Trigonal CoPtNi2Si5 from first principles

The starting structure is that of NiSi2 (Fm-3m), with 1/6 of the Si replaced by Pt and 1/3 of the Ni replaced by Co in one ordered arrangement.

r2SCAN: meta-GGA DFT (our DFT code), gave the structure
HSE06: hybrid DFT (our DFT code), at the r2SCAN geometry
PBEsol: plane-wave DFT (our DFT code), relaxed for itself
MACE-MPA-0: machine-learned potential, relaxed for itself

Computing times, on virtual CPUs of a shared AMD EPYC server
Method | k-points | One run
r2SCAN (our DFT code) | 10×10×4 | 67 s on 1 CPU
r2SCAN (VASP) | 10×10×4 | not given
PBEsol (our DFT code) | 10×10×4 | 35 s on 1 CPU
TASK (VASP) | 10×10×4 | not given
r2SCAN+rVV10 (our DFT code) | 10×10×4 | 55 s on 1 CPU
HSE06 (our DFT code) | 10×10×4 | 76 s on 6 CPUs
MACE-MPA-0 | n/a | under 1 s on 1 CPU
One run is the wall time to compute the 9-atom cell from scratch, at fixed geometry with those k-points, plus any analysis of its bands, orbitals and charges, which differs between methods.

The properties listed below are for a state with no moment on Co or Ni. HSE06 tends to make a metal's bands too wide and its moments too large, so a GGA is often nearer to measurement. The density of states is a broadened average over interpolated bands, and can be 20% or more from the value at the Fermi level itself.

The crystal is trigonal (P3m1). Its primitive cell in extended XYZ format, in Å:
9
Lattice="3.7318 0 0 -1.8659 3.2319 0 0 0 9.9211" pbc="T T T"
Si 1.866 1.077 0.962
Si 0 2.155 4.219
Si 1.866 1.077 5.782
Si 0 0 7.442
Si 0 2.155 8.96
Co 1.866 1.077 3.604
Ni 0 0 9.713
Ni 0 2.155 6.635
Pt 0 0 2.288

Property | Method and value
Formation energy (eV/atom) | r2SCAN gives −0.356, PBEsol gives −0.459, MACE-MPA-0 gives −0.404
Volume per atom (Å³) | r2SCAN gives 13.30, PBEsol gives 13.25, MACE-MPA-0 gives 13.72
Bulk modulus (GPa) | PBEsol gives 174, MACE-MPA-0 gives 161
Density of states at E_F (states/eV per atom) | r2SCAN gives 0.36, HSE06 gives 0.28, PBEsol gives 0.38
Shear modulus (GPa) | PBEsol gives 48, MACE-MPA-0 gives 40
Debye temperature from elasticity (K) | PBEsol gives 367, MACE-MPA-0 gives 339
Highest phonon at Γ (cm⁻¹) | PBEsol gives 411, MACE-MPA-0 gives 371

It has no band gap in r2SCAN. It has none in HSE06 either.

At 0 K, PBEsol finds no imaginary vibration at the zone centre.